Relaxed structures: ZnO

The crystal structure of ZnO was changed from wurtzite to rocksalt, P42/mnm or P63/mmc. The composition was held, and the atoms and the lattice relaxed within each structure's symmetry.

ZnO (P42/mnm), relaxed in PBE+D3(BJ) (VASP):
{"group": "P4_2/mnm", "cell": {"a": 5.564, "c": 3.282}, "sites": [["O", "4f", 0.1823, 0.8177, 0.5], ["Zn", "4g", 0.1822, 0.1822, 0.5]]}
